Computed properties of Pb3SnI8 (P2/m)

The starting structure is that of PbI2 (R-3m), with 1/4 of the Pb replaced by Sn in one ordered arrangement.

How was it computed?
VASP relaxed the cell in PBE+D3(BJ), with PBE PAW potentials (Sn_d, I, Pb_d), a 450 eV cutoff, Gaussian smearing of 0.02 eV. That geometry also served for the hybrid PBE0@PBE (GPAW).

Computing times, on virtual CPUs of a shared server
Method | k-points | One run
PBE+D3(BJ) (VASP) | 3×5×2 | not given
r2SCAN+D3(BJ) (VASP) | 3×5×2 | not given
PBE0@PBE (GPAW) | 2×3×1 | 72 s on 4 CPUs
One run is the wall time to compute the 12-atom cell from scratch, at fixed geometry with those k-points, plus any analysis of its bands, orbitals and charges, which differs between methods.

The PBE0@PBE k-mesh misses a band edge, which was reached by a step of 0.51 eV along the PBE+D3(BJ) bands. Spin-orbit coupling is left out of the properties listed below, though the crystal holds I and Pb. The formation energy's elemental references include the I2 molecule. A review of the runs doubts the band gap from PBE0@PBE (GPAW), as the step to a band edge, which was taken from another method's bands, may not hold here.

Where are the atoms?
The crystal is monoclinic (P2/m). Its primitive cell in fractional coordinates:
a, b, c = 7.522, 4.532, 14.86 Å; α, β, γ = 90°, 98.01°, 90°
Sn 0 0 0
I 0.1079 0 0.3781
I 0.3864 0 0.1198
I 0.3609 0.5 0.6295
I 0.6391 0.5 0.3705
I 0.6136 0 0.8802
I 0.8921 0 0.6219
I 0.8582 0.5 0.124
I 0.1418 0.5 0.876
Pb 0.2469 0.5 0.2487
Pb 0.5 0 0.5
Pb 0.7531 0.5 0.7513

What does the calculation predict?
Band gap (eV): PBE+D3(BJ) gives 2.00, PBE0@PBE gives 3.33
Formation energy (eV/atom): PBE+D3(BJ) gives −0.905
Volume per atom (Å³): PBE+D3(BJ) gives 41.80
Bulk modulus (GPa): PBE+D3(BJ) gives 13

In PBE+D3(BJ) the gap is direct; the valence edge is mainly I p; the conduction edge is mainly Pb p and Sn p.

What is known of its stability?
At 0 K, PBE+D3(BJ) finds a vibration that is very soft or unstable.